Crystal record: La2Pt3NiIn2 (P3m1)

The starting structure is a calculated one from the Open Quantum Materials Database.

Method
Structure relaxed by r2SCAN in our DFT code. Also run on that structure: the hybrid HSE06 (our DFT code). Relaxed separately: PBEsol (our DFT code) and the machine-learned potential PET-OMat-S.

Computing times, on virtual CPUs of a shared AMD EPYC server
Method | k-points | One run
r2SCAN (our DFT code) | 9×9×4 | 79 s on 1 CPU
r2SCAN (VASP) | 9×9×4 | not given
PBEsol (our DFT code) | 9×9×4 | 58 s on 1 CPU
r2SCAN+rVV10 (our DFT code) | 9×9×4 | 62 s on 1 CPU
HSE06 (our DFT code) | 9×9×4 | 3.8 min on 8 CPUs
HISS (our DFT code) | 9×9×4 | 3.6 min on 8 CPUs
PET-OMat-S | n/a | under 1 s on 1 CPU
One run is the wall time to compute the 8-atom cell from scratch, at fixed geometry with those k-points, plus any analysis of its bands, orbitals and charges, which differs between methods.

The properties listed below are for a state with no moment on Ni. HSE06 tends to make a metal's bands too wide and its moments too large, so a GGA is often nearer to measurement. The density of states is a broadened average over interpolated bands, and can be 20% or more from the value at the Fermi level itself.

Structure
The crystal is trigonal, P3m1 (No. 156), with a = 4.591 Å, c = 9.544 Å. Its sites are Ni 1a (0, 0, 0.703); In 1c (2/3, 1/3, 0.745), 1c (2/3, 1/3, 0.252); La 1a (0, 0, 0.002), 1b (1/3, 2/3, 0.499); Pt 1a (0, 0, 0.336), 1b (1/3, 2/3, 0.812), 1b (1/3, 2/3, 0.173).

Properties
Formation energy (eV/atom): r2SCAN gives −0.859, PBEsol gives −0.753, PET-OMat-S gives −0.787
Volume per atom (Å³): r2SCAN gives 21.78, PBEsol gives 20.83, PET-OMat-S gives 21.83
Bulk modulus (GPa): PBEsol gives 99, PET-OMat-S gives 86
Density of states at E_F (states/eV per atom): r2SCAN gives 0.49, HSE06 gives 0.41, PBEsol gives 0.50
Shear modulus (GPa): PBEsol gives 36, PET-OMat-S gives 29
Debye temperature from elasticity (K): PBEsol gives 215, PET-OMat-S gives 193
Highest phonon at Γ (cm⁻¹): PBEsol gives 174, PET-OMat-S gives 164

It has no band gap in r2SCAN. It has none in HSE06 or HISS either.

Stability
At 0 K, PBEsol finds no imaginary vibration at the zone centre.